Relaxed structures: Ca2SnGeSe4

One point defect at a time was put into Ca2SnGeSe4: Ge vacancy; Se vacancy (next to 3 Ca, 1 Ge and 2 Sn); Se vacancy (next to 3 Ca, 2 Ge and 1 Sn). The perfect cell has 32 atoms. Its lattice was held, and the atoms relaxed.

Ca2SnGeSe4 (P2/m), relaxed in optB88-vdW (CP2K):
{"group": "P2/m", "cell": {"a": 7.309, "b": 4.219, "c": 7.343, "beta": 109.38}, "sites": [["Ca", "1a", 0, 0, 0], ["Ca", "1e", 0.5, 0.5, 0], ["Ge", "1g", 0.5, 0, 0.5], ["Se", "2m", 0.2597, 0, 0.7568], ["Se", "2n", 0.2573, 0.5, 0.2495], ["Sn", "1f", 0, 0.5, 0.5]]}

A neutral Ge vacancy in Ca2SnGeSe4 (P2/m), 32-atom cell, relaxed in r2SCAN (our DFT code):
{"group": "C2/m", "cell": {"a": 14.475, "b": 16.694, "c": 8.398, "beta": 125.13}, "sites": [["Ca", "2a", 0, 0, 0], ["Ca", "2b", 0, 0.5, 0], ["Ca", "4g", 0, 0.2548, 0], ["Ca", "8j", 0.2488, 0.1243, 0.9988], ["Ge", "2d", 0, 0.5, 0.5], ["Ge", "4h", 0, 0.2326, 0.5], ["Se", "4i", 0.2452, 0.5, 0.2464], ["Se", "4i", 0.2477, 0.5, 0.7522], ["Se", "8j", 0.0002, 0.3778, 0.2564], ["Se", "8j", 0.0008, 0.1313, 0.2485], ["Se", "8j", 0.245, 0.2465, 0.7482], ["Sn", "8j", 0.2491, 0.3773, 0.4893]]}

A neutral Ge vacancy in Ca2SnGeSe4 (P2/m), 32-atom cell, relaxed in PBEsol (our DFT code):
{"group": "C2/m", "cell": {"a": 14.299, "b": 16.493, "c": 8.311, "beta": 125.05}, "sites": [["Ca", "2a", 0, 0, 0], ["Ca", "2b", 0, 0.5, 0], ["Ca", "4g", 0, 0.2544, 0], ["Ca", "8j", 0.2467, 0.124, 0.9946], ["Ge", "2d", 0, 0.5, 0.5], ["Ge", "4h", 0, 0.2433, 0.5], ["Se", "4i", 0.2452, 0.5, 0.2457], ["Se", "4i", 0.247, 0.5, 0.7507], ["Se", "8j", 0.0017, 0.1321, 0.2493], ["Se", "8j", 0.002, 0.3766, 0.7417], ["Se", "8j", 0.2437, 0.2488, 0.7473], ["Sn", "8j", 0.2462, 0.1233, 0.503]]}

A neutral Ge vacancy in Ca2SnGeSe4 (P2/m), 32-atom cell, relaxed in optB88-vdW (CP2K):
{"group": "C2/m", "cell": {"a": 14.617, "b": 16.875, "c": 8.469, "beta": 125.12}, "sites": [["Ca", "2a", 0, 0, 0], ["Ca", "2b", 0, 0.5, 0], ["Ca", "4g", 0, 0.2537, 0], ["Ca", "8j", 0.2474, 0.1241, 0.9961], ["Ge", "2d", 0, 0.5, 0.5], ["Ge", "4h", 0, 0.2413, 0.5], ["Se", "4i", 0.2438, 0.5, 0.2397], ["Se", "4i", 0.2497, 0.5, 0.7571], ["Se", "8j", 0.0006, 0.1312, 0.756], ["Se", "8j", 0.0034, 0.3767, 0.7481], ["Se", "8j", 0.2463, 0.2484, 0.7534], ["Sn", "8j", 0.2459, 0.123, 0.5042]]}

A neutral Se vacancy (next to 3 Ca, 1 Ge and 2 Sn) in Ca2SnGeSe4 (P2/m), 32-atom cell, relaxed in r2SCAN (our DFT code):
31
Lattice="-4.8311 0 -6.8693 7.2377 8.3471 0.0012 7.2377 -8.3471 0.0012" pbc="T T T"
Ca 2.414 -4.147 -6.806
Ca 6.1 -2.22 -6.826
Ca -1.236 -2.069 -6.846
Ca -1.236 2.069 -6.846
Ca 6.1 2.22 -6.826
Ca 2.414 4.147 -6.806
Se 3.678 -1.918 -5.291
Se 7.116 0 -5.269
Se 3.678 1.918 -5.291
Se 0.072 0 -5.244
Se 3.545 -6.396 -5.131
Se 7.157 -4.214 -5.079
Se 7.157 4.214 -5.079
Se 3.545 6.396 -5.131
Ge 4.762 0 -3.869
Ge 11.513 0 -3.587
Sn 1.217 -2.028 -3.444
Sn 1.217 2.028 -3.444
Sn 8.638 -1.923 -3.321
Sn 8.638 1.923 -3.321
Ge 5.113 -4.14 -3.206
Ge 5.113 4.14 -3.206
Se 6.014 -6.125 -1.718
Se 5.967 -2.207 -1.709
Se 2.384 0 -1.661
Se 5.967 2.207 -1.709
Se 6.014 6.125 -1.718
Se 9.65 -4.139 -1.647
Se 9.65 4.139 -1.647
Ca 7.127 0 -0.126
Ca 14.399 0 -0.097

A neutral Se vacancy (next to 3 Ca, 1 Ge and 2 Sn) in Ca2SnGeSe4 (P2/m), 32-atom cell, relaxed in PBEsol (our DFT code):
31
Lattice="-4.772 0 -6.8039 7.1496 8.2466 0.0008 7.1496 -8.2466 0.0008" pbc="T T T"
Ca 2.373 -4.107 -6.784
Ca -1.197 -2.061 -6.79
Ca 6.002 -2.141 -6.766
Ca -1.197 2.061 -6.79
Ca 6.002 2.141 -6.766
Ca 2.373 4.107 -6.784
Se 3.632 -1.966 -5.151
Se 0.027 0 -5.16
Se 7.089 0 -5.174
Se 3.632 1.966 -5.151
Se 3.572 -6.274 -5.077
Se 7.074 -4.128 -5.05
Se 7.074 4.128 -5.05
Se 3.572 6.274 -5.077
Ge 4.671 0 -3.533
Ge 11.526 0 -3.494
Sn 1.184 -2.053 -3.427
Sn 1.184 2.053 -3.427
Ge 4.914 -4.096 -3.277
Sn 8.496 -1.857 -3.313
Sn 8.496 1.857 -3.313
Ge 4.914 4.096 -3.277
Se 5.892 -2.106 -1.752
Se 5.892 2.106 -1.752
Se 5.893 -6.105 -1.736
Se 9.565 -4.092 -1.662
Se 2.454 0 -1.703
Se 9.565 4.092 -1.662
Se 5.893 6.105 -1.736
Ca -0.031 0 -0.081
Ca 7.066 0 -0.038

A neutral Se vacancy (next to 3 Ca, 1 Ge and 2 Sn) in Ca2SnGeSe4 (P2/m), 32-atom cell, relaxed in optB88-vdW (CP2K):
31
Lattice="-4.8745 0 -6.9251 7.3086 8.4375 -0.003 7.3086 -8.4375 -0.003" pbc="T T T"
Ca 2.431 -4.202 -6.897
Ca 6.148 -2.214 -6.878
Ca -1.228 -2.1 -6.913
Ca -1.228 2.1 -6.913
Ca 6.148 2.214 -6.878
Ca 2.431 4.202 -6.897
Se 3.712 -1.994 -5.304
Se 0.029 0 -5.288
Se 7.229 0 -5.324
Se 3.712 1.994 -5.304
Se 3.638 -6.425 -5.21
Se 7.236 -4.251 -5.182
Se 7.236 4.251 -5.182
Se 3.638 6.425 -5.21
Ge 4.784 0 -3.681
Ge 11.761 0 -3.583
Sn 1.213 -2.089 -3.483
Sn 1.213 2.089 -3.483
Sn 8.704 -1.908 -3.364
Sn 8.704 1.908 -3.364
Ge 5.066 -4.186 -3.312
Ge 5.066 4.186 -3.312
Se 6.033 -6.237 -1.726
Se 9.765 -4.189 -1.653
Se 6.03 -2.17 -1.74
Se 2.482 0 -1.694
Se 6.03 2.17 -1.74
Se 9.765 4.189 -1.653
Se 6.033 6.237 -1.726
Ca -0.037 0 -0.088
Ca 7.203 0 -0.047

A neutral Se vacancy (next to 3 Ca, 2 Ge and 1 Sn) in Ca2SnGeSe4 (P2/m), 32-atom cell, relaxed in r2SCAN (our DFT code):
31
Lattice="-4.8311 0 -6.8693 7.2377 8.3471 0.0012 7.2377 -8.3471 0.0012" pbc="T T T"
Ca 5.976 -2.187 -6.843
Ca -1.261 -1.987 -6.845
Ca 5.998 2.087 -6.693
Se -0.08 -4.071 -5.151
Se 3.561 -2.08 -5.214
Se 0.014 0.056 -5.208
Se 3.601 2.087 -5.165
Se 0.014 4.117 -5.208
Se 3.561 6.254 -5.214
Se 7.158 -0.102 -5.15
Sn 8.469 -2.239 -3.564
Sn 1.231 -1.935 -3.565
Sn 1.344 2.087 -3.495
Ge 5.046 -0.062 -3.403
Sn 8.849 2.087 -3.411
Ge 5.046 4.235 -3.403
Ge 4.598 -7.795 -3.233
Ge 4.598 -4.726 -3.233
Se 6.043 2.087 -1.905
Se 2.544 -4.265 -1.709
Se 5.946 -1.87 -1.747
Se 9.782 0.092 -1.708
Se 5.946 6.044 -1.747
Se 5.924 -6.26 -1.588
Se 9.561 -4.249 -1.553
Se 2.323 0.076 -1.554
Ca 7.077 -3.902 -0.124
Ca 3.778 2.087 -0.108
Ca 7.077 8.076 -0.124
Ca 7.25 0.059 -0.012
Ca 7.25 4.114 -0.012

A neutral Se vacancy (next to 3 Ca, 2 Ge and 1 Sn) in Ca2SnGeSe4 (P2/m), 32-atom cell, relaxed in PBEsol (our DFT code):
31
Lattice="-4.772 0 -6.8039 7.1496 8.2466 0.0008 7.1496 -8.2466 0.0008" pbc="T T T"
Ca 5.936 -2.103 -6.778
Ca -1.214 -2.021 -6.778
Ca 2.388 0.033 -6.79
Ca 2.388 4.091 -6.79
Ca 5.947 2.062 -6.73
Se 7.1 -4.161 -5.11
Se 3.585 -2.095 -5.095
Se -0.05 0.038 -5.111
Se 7.09 -0.027 -5.095
Se 3.615 2.062 -5.071
Se 7.09 4.151 -5.095
Se 3.585 6.218 -5.095
Sn 8.682 2.062 -3.479
Ge 4.602 -7.915 -3.362
Ge 4.602 -4.455 -3.362
Sn 8.331 -2.114 -3.439
Sn 1.182 -2.01 -3.44
Ge 4.854 0.001 -3.355
Sn 1.24 2.062 -3.429
Ge 4.854 4.122 -3.355
Se 5.922 2.062 -1.822
Se 5.872 -6.185 -1.69
Se 2.496 -4.169 -1.717
Se 5.897 -1.919 -1.725
Se 9.646 0.046 -1.716
Se 5.897 6.043 -1.725
Se 9.522 -4.16 -1.601
Se 2.372 0.037 -1.602
Ca 7.043 -3.942 -0.084
Ca 7.043 8.065 -0.084
Ca 3.667 2.062 -0.045

A neutral Se vacancy (next to 3 Ca, 2 Ge and 1 Sn) in Ca2SnGeSe4 (P2/m), 32-atom cell, relaxed in optB88-vdW (CP2K):
31
Lattice="-4.8745 0 -6.9251 7.3086 8.4375 -0.003 7.3086 -8.4375 -0.003" pbc="T T T"
Ca 6.065 -2.161 -6.906
Ca -1.243 -2.058 -6.903
Ca 2.445 0.037 -6.917
Ca 2.445 4.182 -6.917
Ca 6.08 2.109 -6.843
Se -0.053 -4.181 -5.227
Se 3.652 -2.138 -5.238
Se -0.038 0.042 -5.242
Se 7.256 -0.038 -5.23
Se 3.684 2.109 -5.212
Se -0.038 4.177 -5.242
Se 3.652 6.357 -5.238
Sn 8.526 -2.176 -3.52
Sn 1.217 -2.043 -3.517
Sn 1.284 2.109 -3.493
Sn 8.898 2.109 -3.54
Ge 4.699 -8.08 -3.412
Ge 4.699 -4.576 -3.412
Ge 4.998 -0.005 -3.418
Ge 4.998 4.223 -3.418
Se 6.051 2.109 -1.823
Se 6.01 -6.328 -1.669
Se 2.551 -4.267 -1.716
Se 6.026 -1.946 -1.726
Se 9.859 0.048 -1.719
Se 6.026 6.165 -1.726
Se 9.708 -4.266 -1.583
Se 2.4 0.047 -1.58
Ca 7.188 -4.016 -0.107
Ca 3.754 2.109 -0.056
Ca 7.188 8.234 -0.107
